Relaxed structures: RhPt

In RhPt, every Rh atom was replaced by Cu, Pd or Ir. Each began in the structure of RhPt, and the atoms and the lattice relaxed within its symmetry.

RhPt (R-3m), relaxed in LAK (VASP):
{"group": "R-3m", "cell": {"a": 2.79, "c": 13.585}, "sites": [["Pt", "3a", 0, 0, 0], ["Rh", "3b", 0, 0, 0.5]]}

PdPt (R-3m), relaxed in LAK (VASP):
{"group": "R-3m", "cell": {"a": 2.816, "c": 14.042}, "sites": [["Pd", "3b", 0, 0, 0.5], ["Pt", "3a", 0, 0, 0]]}

IrPt (R-3m), relaxed in PBE (VASP):
{"group": "R-3m", "cell": {"a": 2.782, "c": 13.46}, "sites": [["Ir", "3b", 0, 0, 0.5], ["Pt", "3a", 0, 0, 0]]}

IrPt (R-3m), relaxed in LAK (VASP):
{"group": "R-3m", "cell": {"a": 2.799, "c": 13.512}, "sites": [["Ir", "3b", 0, 0, 0.5], ["Pt", "3a", 0, 0, 0]]}

CuPt (R-3m), held on the lattice of RhPt, relaxed in r2SCAN (VASP):
{"group": "R-3m", "cell": {"a": 2.747, "c": 13.373}, "sites": [["Cu", "3b", 0, 0, 0.5], ["Pt", "3a", 0, 0, 0]]}

CuPt (R-3m), held on the lattice of RhPt, relaxed in PBEsol (Quantum ESPRESSO):
{"group": "R-3m", "cell": {"a": 2.727, "c": 13.282}, "sites": [["Cu", "3b", 0, 0, 0.5], ["Pt", "3a", 0, 0, 0]]}

CuPt (R-3m), held on the lattice of RhPt, relaxed in PBE (VASP):
{"group": "R-3m", "cell": {"a": 2.763, "c": 13.448}, "sites": [["Cu", "3b", 0, 0, 0.5], ["Pt", "3a", 0, 0, 0]]}

CuPt (R-3m), held on the lattice of RhPt, relaxed in LAK (VASP):
{"group": "R-3m", "cell": {"a": 2.79, "c": 13.584}, "sites": [["Cu", "3b", 0, 0, 0.5], ["Pt", "3a", 0, 0, 0]]}
